Orthorhombic La2InTe from first principles

This crystal was modelled from La2InTe (Cmcm) by relaxing it anew from a structure of space group Pmmm.

The geometry is from r2SCAN (VASP, 450 eV cutoff) under symmetry constraints. Single-point runs followed with the hybrid HSE06 (VASP). Values from PBEsol (VASP) follow a separate relaxation.

Computing times, on virtual CPUs of a shared AMD EPYC server
Method | k-points | One run
r2SCAN (VASP) | 9×8×6 | 64 s on 16 CPUs
PBEsol (VASP) | 9×8×6 | 3 min on 1 CPU
r2SCAN+D3(BJ) (VASP) | 9×8×6 | 11 min on 1 CPU
SCAN+rVV10 (VASP) | 9×8×6 | 1.8 min on 6 CPUs
HSE06 (VASP) | 8×6×6 | 12 min on 16 CPUs
One run is the wall time to compute the 4-atom cell from scratch, at fixed geometry with those k-points, plus any analysis of its bands, orbitals and charges, which differs between methods. HSE06 (VASP) takes its exact exchange from every second k-point along each axis.

A machine-learned potential finds that this structure, once disturbed, distorts and gains at least 9 meV per atom. The Fermi velocity is from interpolated bands, which at times puts it 10 to 20% too low. HSE06 tends to make a metal's bands too wide and its moments too large, so a GGA is often nearer to measurement. The density of states is a broadened average over interpolated bands, and can be 20% or more from the value at the Fermi level itself. In r2SCAN another structure, of space group Cmcm, lies 87 meV/atom lower.

Orthorhombic, Pmmm (No. 47), with a = 4.429 Å, b = 4.818 Å, c = 6.550 Å
In 1c (0, 0, 1/2)
Te 1f (1/2, 1/2, 0)
La 1a (0, 0, 0), 1h (1/2, 1/2, 1/2)

Formation energy (eV/atom): r2SCAN gives −1.178, PBEsol gives −0.960
Volume per atom (Å³): r2SCAN gives 34.94, PBEsol gives 33.10
Density of states at E_F (states/eV per atom): r2SCAN gives 0.73, HSE06 gives 0.47, PBEsol gives 0.67
Mean Fermi velocity (10⁵ m/s): r2SCAN gives 3.5, HSE06 gives 5.0, PBEsol gives 3.6

It has no band gap in r2SCAN, and the states at the Fermi level are mainly La d and In p. It has none in HSE06 either. r2SCAN in the program GPAW has no result, as it didn't converge within the allowed steps. The machine-learned potential PET-OMAD-S has no result, as it relaxes the crystal to another structure.